Crystal record: TaPd9Sb2 (P4/mmm)

The starting structure is a calculated one from the Alexandria database (agm005878177).

Method
The geometry is from r2SCAN (our DFT code, 500 eV cutoff) under symmetry constraints. Values from PBEsol (VASP), PBEsol+SOC (our DFT code) and the machine-learned potential PET-OMat-S follow a separate relaxation.

Computing times, on virtual CPUs of a shared AMD EPYC server
Method | k-points | One run
r2SCAN (our DFT code) | 9×9×3 | 81 s on 1 CPU
r2SCAN (VASP) | 9×9×3 | not given
PBEsol (VASP) | 9×9×3 | not given
PBEsol+SOC (our DFT code) | 9×9×3 | 66 s on 2 CPUs
MS-B86bl (VASP) | 9×9×3 | not given
r2SCAN+SOC (our DFT code) | 9×9×3 | 1.8 min on 6 CPUs
HSE06 (our DFT code) | 9×9×3 | 61 s on 12 CPUs
PET-OMat-S | n/a | under 1 s on 1 CPU
One run is the wall time to compute the 12-atom cell from scratch, at fixed geometry with those k-points, plus any analysis of its bands, orbitals and charges, which differs between methods.

The density of states is a broadened average over interpolated bands, and can be 20% or more from the value at the Fermi level itself.

Properties
Formation energy (eV/atom): r2SCAN gives −0.402, PBEsol gives −0.429, PBEsol+SOC gives −0.421, PET-OMat-S gives −0.410
Bulk modulus (GPa): PET-OMat-S gives 149
Density of states within 0.4 eV of E_F (states/eV per atom): r2SCAN gives 0.49, PBEsol gives 0.54, PBEsol+SOC gives 0.53

The hybrid HSE06 in our DFT code disagrees on the formation energy, giving −0.570 eV/atom.

Stability
At 0 K, the hybrid HSE06 in our DFT code finds no imaginary vibration at the zone centre, though PET-OMat-S finds a vibration that is very soft or unstable.

Structure
{"space_group": "P4/mmm (No. 123)", "abc_angstrom": [3.972, 3.972, 12.162], "angles": [90, 90, 90], "sites": [["Pd", "1c", 0.5, 0.5, 0], ["Pd", "2e", 0, 0.5, 0.5], ["Pd", "2h", 0.5, 0.5, 0.324], ["Pd", "4i", 0, 0.5, 0.1547], ["Sb", "2g", 0, 0, 0.3376], ["Ta", "1a", 0, 0, 0]]}